Relaxed structures: Sb2OS2

Films of Sb2OS2 with (110) faces were cut to different thicknesses. Each has the bulk's composition, and bare surfaces. Indices refer to the conventional cell of the ordered crystal (Cmc21). The in-plane lattice was held at the bulk's, and all atoms relaxed.

Sb2OS2 (Cmc21), relaxed in PBEsol:
{"group": "Cmc2_1", "cell": {"a": 3.807, "b": 15.392, "c": 7.067}, "sites": [["O", "4a", 0, 0.1043, 0.2187], ["S", "4a", 0, 0.3034, 0.9994], ["S", "4a", 0, 0.4641, 0.3719], ["Sb", "4a", 0, 0.0658, 0.5072], ["Sb", "4a", 0, 0.3364, 0.6352]]}

The (110) surface of Sb2OS2 (Cmc21), 3.7 Å film, relaxed in PBEsol:
10
Lattice="7.0673 0 0 0 7.9278 0 0 0 16.2091" pbc="T T F"
O 5.39 6.296 6.687
Sb 3.529 6.951 7.078
S 7.023 3.665 7.299
S 0.815 0.068 7.678
Sb 2.802 2.942 7.86
Sb 6.335 5.9 8.349
S 4.348 0.846 8.531
S 3.489 5.177 8.911
Sb 7.063 1.891 9.131
O 1.857 2.546 9.522

The (110) surface of Sb2OS2 (Cmc21), 7.4 Å film, relaxed in PBEsol:
20
Lattice="7.0673 0 0 0 7.9278 0 0 0 19.9045" pbc="T T F"
S 0.935 5.328 5.916
O 5.414 6.959 6.238
Sb 3.539 7.285 6.801
Sb 2.279 3.704 7.16
S 0.818 0.743 7.545
Sb 6.691 6.498 7.679
S 3.596 5.402 8.381
S 4.28 0.767 8.737
O 1.2 3.579 8.793
Sb 6.831 2.271 9.239
Sb 3.298 7.485 10.666
O 4.734 6.177 11.112
S 0.747 1.061 11.168
S 0.062 4.353 11.523
Sb 3.158 3.257 12.225
S 4.351 1.085 12.359
Sb 5.813 6.052 12.744
Sb 0.005 2.471 13.103
O 1.881 2.797 13.666
S 4.468 4.427 13.988

The (110) surface of Sb2OS2 (Cmc21), 11.1 Å film, relaxed in PBEsol:
30
Lattice="7.0673 0 0 0 7.9278 0 0 0 23.5998" pbc="T T F"
S 0.894 5.059 5.938
O 5.265 6.544 6.379
Sb 3.413 7.089 6.806
Sb 2.225 3.496 7.265
S 0.753 0.15 7.782
Sb 6.541 5.94 7.777
S 4.073 1.063 8.307
S 3.323 5.362 8.636
O 0.909 3.142 8.668
Sb 6.791 1.664 9.41
O 5.698 7.326 10.328
Sb 3.687 7.715 10.479
S 0.492 4.896 11.054
Sb 2.902 3.865 11.45
S 1.11 1.094 11.504
S 4.644 1.647 12.095
Sb 6.436 6.804 12.15
S 4.025 5.774 12.545
Sb 0.154 2.954 13.121
O 2.164 3.344 13.272
Sb 3.257 1.078 14.19
O 4.443 7.527 14.932
S 6.857 5.307 14.963
S 0.539 1.678 15.292
S 4.286 2.592 15.818
Sb 3.007 4.73 15.823
Sb 5.759 7.173 16.335
Sb 6.947 3.58 16.794
O 1.731 4.125 17.221
S 4.427 5.611 17.662

The (110) surface of Sb2OS2 (Cmc21), 14.8 Å film, relaxed in PBEsol:
40
Lattice="7.0673 0 0 0 7.9278 0 0 0 27.2952" pbc="T T F"
S 0.83 5.378 5.658
O 5.168 6.812 6.19
Sb 3.308 7.355 6.609
Sb 2.161 3.801 6.962
S 0.663 0.442 7.525
Sb 6.492 6.224 7.541
S 3.965 1.328 8.156
O 0.789 3.441 8.305
S 3.167 5.629 8.413
Sb 6.755 2.001 9.178
O 5.644 7.475 10.152
Sb 3.698 0.08 10.287
S 0.046 4.66 10.885
S 1.16 1.487 11.22
Sb 2.964 3.806 11.298
S 4.604 1.949 11.835
Sb 6.366 6.784 11.944
S 4.073 5.903 12.546
Sb 0.14 3.153 12.893
O 2.105 3.629 13.09
O 5.639 0.026 14.205
Sb 3.673 0.503 14.402
S 0.539 5.68 14.75
Sb 2.833 4.799 15.351
S 1.071 1.706 15.46
Sb 6.498 7.778 15.997
S 4.694 2.168 16.075
S 3.58 6.924 16.411
Sb 0.164 3.576 17.008
O 2.111 4.109 17.143
Sb 3.221 1.655 18.117
S 6.701 5.955 18.882
O 4.323 0.215 18.99
S 0.431 2.327 19.14
S 4.197 3.214 19.77
Sb 2.958 5.359 19.754
Sb 5.695 7.783 20.333
Sb 6.842 4.229 20.686
O 1.635 4.772 21.105
S 4.364 6.206 21.637
